Computed properties of TaNbNi2 (P4/mmm)

This crystal was modelled from TaNbRu2 (P4/mmm; itself made from TaRu by substitution) by replacing Ru by Ni.

Method
VASP relaxed the cell in PBEsol, with PBE PAW potentials (Ni, Nb_sv, Ta_pv), a 500 eV cutoff, Gaussian smearing of 0.1 eV. A copy was also relaxed with the machine-learned potential MACE-MPA-0.

Computing times, on virtual CPUs of a shared server
Method | k-points | One run
PBEsol (VASP) | 11×11×5 | 50 s on 1 CPU
r2SCAN (VASP) | 11×11×5 | 5.6 min on 1 CPU
MACE-MPA-0 | n/a | under 1 s on 1 CPU
One run is the wall time to compute the 4-atom cell from scratch, at fixed geometry with those k-points, plus any analysis of its bands, orbitals and charges, which differs between methods.

The cell's proportions changed by 22% as it relaxed. The density of states is a broadened average over interpolated bands, and can be 20% or more from the value at the Fermi level itself. In a related crystal, the mean Fermi velocity still moved on a denser k-mesh. The properties listed below are for a state with no moment on Ni. The Fermi velocity is from interpolated bands, which at times puts it 10 to 20% too low.

Structure
The crystal is tetragonal (P4/mmm). Its primitive cell in extended XYZ format, in Å:
4
Lattice="0 0 2.7139 -2.7139 0 0 0 -7.5005 0" pbc="T T T"
Nb -1.357 -3.75 1.357
Ni 0 -5.635 0
Ni 0 -1.865 0
Ta -1.357 0 1.357

Properties
Formation energy (eV/atom): PBEsol gives −0.172, MACE-MPA-0 gives −0.157
Volume per atom (Å³): PBEsol gives 13.81, MACE-MPA-0 gives 14.37
Bulk modulus (GPa): MACE-MPA-0 gives 184
Density of states at E_F (states/eV per atom): PBEsol gives 0.90
Mean Fermi velocity (10⁵ m/s): PBEsol gives 4.0

It has no band gap in PBEsol, and the states at the Fermi level are mainly Ni d and Nb d.

Stability
At 0 K, MACE-MPA-0 finds no imaginary vibration in a supercell of 64 atoms.